Relaxed structures: Ni3Si

In Ni3Si, one Ni atom in 24 was replaced by Li, Cd or In. All runs used one cell of 32 atoms, in which the atoms and the lattice relaxed.

Ni3Si (Pm-3m), relaxed in HSEsol:
{"group": "Pm-3m", "cell": {"a": 3.431}, "sites": [["Ni", "3c", 0, 0.5, 0.5], ["Si", "1a", 0, 0, 0]]}

Li substituting for Ni in Ni3Si (Pm-3m), 1 in 24, relaxed in r2SCAN:
{"group": "P4/mmm", "cell": {"a": 6.96, "c": 6.875}, "sites": [["Li", "1a", 0, 0, 0], ["Ni", "1b", 0, 0, 0.5], ["Ni", "1c", 0.5, 0.5, 0], ["Ni", "1d", 0.5, 0.5, 0.5], ["Ni", "2e", 0, 0.5, 0.5], ["Ni", "2f", 0, 0.5, 0], ["Ni", "8s", 0, 0.2495, 0.2455], ["Ni", "8t", 0.2496, 0.5, 0.2517], ["Si", "4j", 0.2558, 0.2558, 0], ["Si", "4k", 0.2479, 0.2479, 0.5]]}

Li substituting for Ni in Ni3Si (Pm-3m), 1 in 24, relaxed in PBEsol:
{"group": "P4/mmm", "cell": {"a": 6.951, "c": 6.868}, "sites": [["Li", "1a", 0, 0, 0], ["Ni", "1b", 0, 0, 0.5], ["Ni", "1c", 0.5, 0.5, 0], ["Ni", "1d", 0.5, 0.5, 0.5], ["Ni", "2e", 0, 0.5, 0.5], ["Ni", "2f", 0, 0.5, 0], ["Ni", "8s", 0, 0.2494, 0.2457], ["Ni", "8t", 0.2496, 0.5, 0.2516], ["Si", "4j", 0.2555, 0.2555, 0], ["Si", "4k", 0.2481, 0.2481, 0.5]]}

Li substituting for Ni in Ni3Si (Pm-3m), 1 in 24, relaxed in r2SCAN+rVV10:
{"group": "P4/mmm", "cell": {"a": 6.941, "c": 6.857}, "sites": [["Li", "1a", 0, 0, 0], ["Ni", "1b", 0, 0, 0.5], ["Ni", "1c", 0.5, 0.5, 0], ["Ni", "1d", 0.5, 0.5, 0.5], ["Ni", "2e", 0, 0.5, 0.5], ["Ni", "2f", 0, 0.5, 0], ["Ni", "8s", 0, 0.2494, 0.2454], ["Ni", "8t", 0.2496, 0.5, 0.2517], ["Si", "4j", 0.2556, 0.2556, 0], ["Si", "4k", 0.2479, 0.2479, 0.5]]}

Li substituting for Ni in Ni3Si (Pm-3m), 1 in 24, relaxed in HSEsol:
{"group": "P4/mmm", "cell": {"a": 6.9, "c": 6.792}, "sites": [["Li", "1a", 0, 0, 0], ["Ni", "1b", 0, 0, 0.5], ["Ni", "1c", 0.5, 0.5, 0], ["Ni", "1d", 0.5, 0.5, 0.5], ["Ni", "2e", 0, 0.5, 0.5], ["Ni", "2f", 0, 0.5, 0], ["Ni", "8s", 0, 0.2492, 0.2442], ["Ni", "8t", 0.2496, 0.5, 0.252], ["Si", "4j", 0.2573, 0.2573, 0], ["Si", "4k", 0.2473, 0.2473, 0.5]]}

Li substituting for Ni in Ni3Si (Pm-3m), 1 in 24, relaxed in HSE06:
{"group": "P4/mmm", "cell": {"a": 6.963, "c": 6.85}, "sites": [["Li", "1a", 0, 0, 0], ["Ni", "1b", 0, 0, 0.5], ["Ni", "1c", 0.5, 0.5, 0], ["Ni", "1d", 0.5, 0.5, 0.5], ["Ni", "2e", 0, 0.5, 0.5], ["Ni", "2f", 0, 0.5, 0], ["Ni", "8s", 0, 0.2492, 0.2439], ["Ni", "8t", 0.2496, 0.5, 0.2521], ["Si", "4j", 0.2577, 0.2577, 0], ["Si", "4k", 0.2472, 0.2472, 0.5]]}

Cd substituting for Ni in Ni3Si (Pm-3m), 1 in 24, relaxed in r2SCAN:
{"group": "P4/mmm", "cell": {"a": 7.032, "c": 6.925}, "sites": [["Cd", "1a", 0, 0, 0], ["Ni", "1b", 0, 0, 0.5], ["Ni", "1c", 0.5, 0.5, 0], ["Ni", "1d", 0.5, 0.5, 0.5], ["Ni", "2e", 0, 0.5, 0.5], ["Ni", "2f", 0, 0.5, 0], ["Ni", "8s", 0, 0.2557, 0.255], ["Ni", "8t", 0.2506, 0.5, 0.2528], ["Si", "4j", 0.2662, 0.2662, 0], ["Si", "4k", 0.2485, 0.2485, 0.5]]}

Cd substituting for Ni in Ni3Si (Pm-3m), 1 in 24, relaxed in PBEsol:
{"group": "P4/mmm", "cell": {"a": 7.021, "c": 6.918}, "sites": [["Cd", "1a", 0, 0, 0], ["Ni", "1b", 0, 0, 0.5], ["Ni", "1c", 0.5, 0.5, 0], ["Ni", "1d", 0.5, 0.5, 0.5], ["Ni", "2e", 0, 0.5, 0.5], ["Ni", "2f", 0, 0.5, 0], ["Ni", "8s", 0, 0.2555, 0.2548], ["Ni", "8t", 0.2506, 0.5, 0.2527], ["Si", "4j", 0.2658, 0.2658, 0], ["Si", "4k", 0.2487, 0.2487, 0.5]]}

Cd substituting for Ni in Ni3Si (Pm-3m), 1 in 24, relaxed in r2SCAN+rVV10:
{"group": "P4/mmm", "cell": {"a": 7.012, "c": 6.906}, "sites": [["Cd", "1a", 0, 0, 0], ["Ni", "1b", 0, 0, 0.5], ["Ni", "1c", 0.5, 0.5, 0], ["Ni", "1d", 0.5, 0.5, 0.5], ["Ni", "2e", 0, 0.5, 0.5], ["Ni", "2f", 0, 0.5, 0], ["Ni", "8s", 0, 0.2557, 0.2548], ["Ni", "8t", 0.2506, 0.5, 0.2528], ["Si", "4j", 0.2659, 0.2659, 0], ["Si", "4k", 0.2486, 0.2486, 0.5]]}

Cd substituting for Ni in Ni3Si (Pm-3m), 1 in 24, relaxed in HSEsol:
{"group": "P4/mmm", "cell": {"a": 6.971, "c": 6.846}, "sites": [["Cd", "1a", 0, 0, 0], ["Ni", "1b", 0, 0, 0.5], ["Ni", "1c", 0.5, 0.5, 0], ["Ni", "1d", 0.5, 0.5, 0.5], ["Ni", "2e", 0, 0.5, 0.5], ["Ni", "2f", 0, 0.5, 0], ["Ni", "8s", 0, 0.2554, 0.2545], ["Ni", "8t", 0.2506, 0.5, 0.2529], ["Si", "4j", 0.2675, 0.2675, 0], ["Si", "4k", 0.2477, 0.2477, 0.5]]}

Cd substituting for Ni in Ni3Si (Pm-3m), 1 in 24, relaxed in HSE06:
{"group": "P4/mmm", "cell": {"a": 7.035, "c": 6.907}, "sites": [["Cd", "1a", 0, 0, 0], ["Ni", "1b", 0, 0, 0.5], ["Ni", "1c", 0.5, 0.5, 0], ["Ni", "1d", 0.5, 0.5, 0.5], ["Ni", "2e", 0, 0.5, 0.5], ["Ni", "2f", 0, 0.5, 0], ["Ni", "8s", 0, 0.2554, 0.2548], ["Ni", "8t", 0.2506, 0.5, 0.2529], ["Si", "4j", 0.268, 0.268, 0], ["Si", "4k", 0.2475, 0.2475, 0.5]]}

In substituting for Ni in Ni3Si (Pm-3m), 1 in 24, relaxed in r2SCAN:
{"group": "P4/mmm", "cell": {"a": 7.05, "c": 6.916}, "sites": [["In", "1a", 0, 0, 0], ["Ni", "1b", 0, 0, 0.5], ["Ni", "1c", 0.5, 0.5, 0], ["Ni", "1d", 0.5, 0.5, 0.5], ["Ni", "2e", 0, 0.5, 0.5], ["Ni", "2f", 0, 0.5, 0], ["Ni", "8s", 0, 0.2557, 0.2539], ["Ni", "8t", 0.2505, 0.5, 0.2536], ["Si", "4j", 0.2689, 0.2689, 0], ["Si", "4k", 0.2484, 0.2484, 0.5]]}

In substituting for Ni in Ni3Si (Pm-3m), 1 in 24, relaxed in PBEsol:
{"group": "P4/mmm", "cell": {"a": 7.04, "c": 6.908}, "sites": [["In", "1a", 0, 0, 0], ["Ni", "1b", 0, 0, 0.5], ["Ni", "1c", 0.5, 0.5, 0], ["Ni", "1d", 0.5, 0.5, 0.5], ["Ni", "2e", 0, 0.5, 0.5], ["Ni", "2f", 0, 0.5, 0], ["Ni", "8s", 0, 0.2556, 0.2538], ["Ni", "8t", 0.2504, 0.5, 0.2536], ["Si", "4j", 0.2687, 0.2687, 0], ["Si", "4k", 0.2485, 0.2485, 0.5]]}

In substituting for Ni in Ni3Si (Pm-3m), 1 in 24, relaxed in r2SCAN+rVV10:
{"group": "P4/mmm", "cell": {"a": 7.03, "c": 6.898}, "sites": [["In", "1a", 0, 0, 0], ["Ni", "1b", 0, 0, 0.5], ["Ni", "1c", 0.5, 0.5, 0], ["Ni", "1d", 0.5, 0.5, 0.5], ["Ni", "2e", 0, 0.5, 0.5], ["Ni", "2f", 0, 0.5, 0], ["Ni", "8s", 0, 0.2557, 0.2537], ["Ni", "8t", 0.2505, 0.5, 0.2536], ["Si", "4j", 0.2687, 0.2687, 0], ["Si", "4k", 0.2484, 0.2484, 0.5]]}

In substituting for Ni in Ni3Si (Pm-3m), 1 in 24, relaxed in HSEsol:
{"group": "P4/mmm", "cell": {"a": 6.993, "c": 6.827}, "sites": [["In", "1a", 0, 0, 0], ["Ni", "1b", 0, 0, 0.5], ["Ni", "1c", 0.5, 0.5, 0], ["Ni", "1d", 0.5, 0.5, 0.5], ["Ni", "2e", 0, 0.5, 0.5], ["Ni", "2f", 0, 0.5, 0], ["Ni", "8s", 0, 0.2552, 0.2531], ["Ni", "8t", 0.2504, 0.5, 0.2538], ["Si", "4j", 0.2703, 0.2703, 0], ["Si", "4k", 0.2476, 0.2476, 0.5]]}

In substituting for Ni in Ni3Si (Pm-3m), 1 in 24, relaxed in HSE06:
{"group": "P4/mmm", "cell": {"a": 7.056, "c": 6.888}, "sites": [["In", "1a", 0, 0, 0], ["Ni", "1b", 0, 0, 0.5], ["Ni", "1c", 0.5, 0.5, 0], ["Ni", "1d", 0.5, 0.5, 0.5], ["Ni", "2e", 0, 0.5, 0.5], ["Ni", "2f", 0, 0.5, 0], ["Ni", "8s", 0, 0.2552, 0.2533], ["Ni", "8t", 0.2504, 0.5, 0.2537], ["Si", "4j", 0.2707, 0.2707, 0], ["Si", "4k", 0.2475, 0.2475, 0.5]]}
